Trigonal LaAgZn2 from first principles

The starting structure is a calculated one from the Alexandria database (agm003949966).

How was it computed?
The geometry is from r2SCAN (our DFT code, 500 eV cutoff) under symmetry constraints. Values from PBEsol (our DFT code) follow a separate relaxation.

Computing times, on virtual CPUs of a shared AMD EPYC server
Method | k-points | One run
r2SCAN (our DFT code) | 10×10×10 | 50 s on 1 CPU
PBEsol (our DFT code) | 10×10×10 | 32 s on 1 CPU
r2SCAN+SOC (our DFT code) | 10×10×10 | 86 s on 1 CPU
HSE06 (our DFT code) | 8×8×8 | 50 s on 4 CPUs
HISS+SOC (our DFT code) | 8×8×8 | 79 s on 16 CPUs
One run is the wall time to compute the 4-atom cell from scratch, at fixed geometry with those k-points, plus any analysis of its bands, orbitals and charges, which differs between methods.

The plasma energy is the unscreened one, from the bands' slopes on the Fermi surface, which was sampled on a fine grid of its own, and not on the k-mesh. It is not the plasmon's energy, which is shifted by transitions between bands. Among metals that have been measured, Drude fits to optical data mostly come within 10% of such values for simple and noble metals. They are up to about 40% lower for transition metals and their compounds, and lower still for strongly correlated ones. The mean over directions is a root mean square, and can be far from the value in any one direction: here the values in the basal plane and along c differ by a factor of up to 1.5. The product ρλ of resistivity and mean free path follows from the Fermi surface alone, which was sampled on a fine grid of its own, and not on the k-mesh. It assumes one mean free path λ for all electrons, and gives neither ρ nor λ by itself. The smaller it is, the less resistivity a thin film's or wire's surfaces add. As a guide to real films it is rough: among metals that have been measured, fits to resistivity against thickness match it for some, and are larger for most, at times tenfold. The mean over directions is a harmonic one, and can be far from the value in any one direction: here the values in the basal plane and along c differ by a factor of up to 1.5.

Where are the atoms?
The crystal is trigonal (R-3m). Its primitive cell in POSCAR format:
LaAgZn2
1.0
2.2272 1.2858 5.0891
-2.2272 1.2858 5.0891
0 -2.5717 5.0891
Zn Ag La
2 1 1
Direct
0.2083 0.2083 0.2083
0.7917 0.7917 0.7917
0.5 0.5 0.5
0 0 0

What is known of its stability?
At 0 K, PBEsol finds an imaginary vibration in a supercell of 256 atoms, which may only come from too few k-points, though PBEsol in the program VASP finds no imaginary vibration at the zone centre.

What does the calculation predict?
Property | r2SCAN | PBEsol
Formation energy (eV/atom) | −0.259 | −0.238
Volume per atom (Å³) | 21.86 | 20.96
Drude plasma energy (mean over directions), in eV | 4.69 | 4.55
Resistivity times mean free path, ρλ (mean over directions), in 10⁻¹⁶ Ω m² | 12.6 | 13.0

It has no band gap in r2SCAN, and the states at the Fermi level are mainly La d and Zn p. It has none in HSE06 or HISS+SOC either. BEEF-vdW in the program VASP has no result, as it relaxes the parent to another structure.